Crystal record: Ba8ZnHg3O12 (P1)

This crystal was modelled from Ba2ZnO3 (C2/c) by replacing 75% of the Zn by Hg in an ordered pattern.

HSE06: hybrid DFT (VASP), gave the structure
r2SCAN: meta-GGA DFT (VASP), relaxed for itself
MACE-MPA-0: machine-learned potential, relaxed for itself

Computing times, on virtual CPUs of a shared Intel Xeon server
Method | k-points | One run
HSE06 (VASP) | 2×2×1 | 7.3 min on 16 CPUs
r2SCAN (VASP) | 4×4×2 | 10 min on 16 CPUs
MACE-MPA-0 | n/a | under 1 s on 1 CPU
One run is the wall time to compute the 24-atom cell from scratch, at fixed geometry with those k-points, plus any analysis of its bands, orbitals and charges, which differs between methods. Semilocal runs correct the energies, forces and stresses of HSE06 (VASP) for a coarse k-mesh, and a single run's time leaves them out.

Spin-orbit coupling is left out of the properties listed below, though the crystal holds Hg. The HSE06 k-mesh is coarse, which can put its gap about 0.1 eV off.

Band gap (eV): HSE06 gives 2.75, r2SCAN gives 1.86
Formation energy (eV/atom): HSE06 gives −1.971, r2SCAN gives −2.149, MACE-MPA-0 gives −2.008
Volume per atom (Å³): HSE06 gives 19.06, r2SCAN gives 18.95, MACE-MPA-0 gives 20.29
Harmonic-mean electron mass (m_e): r2SCAN gives 0.622

In HSE06 the gap is direct; the valence edge is mainly O p.

Its HSE06 energy of mixing from Ba2ZnO3 and Ba2HgO3 in the C2/c structure is +6 meV/atom.

The crystal is triclinic (P1). Its primitive cell in extended XYZ format, in Å:
24
Lattice="3.0299 -5.844 -0.0178 3.1031 5.8812 -0.0095 -0.8962 0.004 12.7239" pbc="T T T"
O -0.134 0.151 3.13
O 2.43 5.614 9.492
O 2.772 -1.268 3.035
O 2.397 1.524 9.535
O 3.216 -2.148 11.223
O 1.979 1.938 1.657
O 1.527 -2.171 7.937
O 3.804 2.246 4.711
O 0.794 1.252 6.627
O 4.497 -1.214 5.966
O 4.018 1.299 12.417
O 1.169 -1.132 0.433
Hg 3.568 -0.073 10.693
Hg 1.357 -0.093 8.416
Hg 3.943 0.155 4.246
Zn 1.502 0.025 2.028
Ba 1.133 2.449 4.388
Ba 4.168 -2.402 8.193
Ba 4.563 2.473 1.905
Ba 0.61 -2.396 10.867
Ba 0.503 1.227 11.819
Ba 4.682 -1.198 1.014
Ba 4.389 1.253 7.319
Ba 0.926 -1.175 5.329